Relaxed structures: MnTe

Hydrostatic pressure was applied to MnTe. The atoms and the lattice relaxed at each pressure.

MnTe (P63/mmc), at 0.5 GPa, spin-polarized, relaxed in PBEsol (VASP):
{"group": "P6_3/mmc", "cell": {"a": 3.973, "c": 6.211}, "sites": [["Mn", "2a", 0, 0, 0], ["Te", "2c", "1/3", "2/3", 0.25]]}
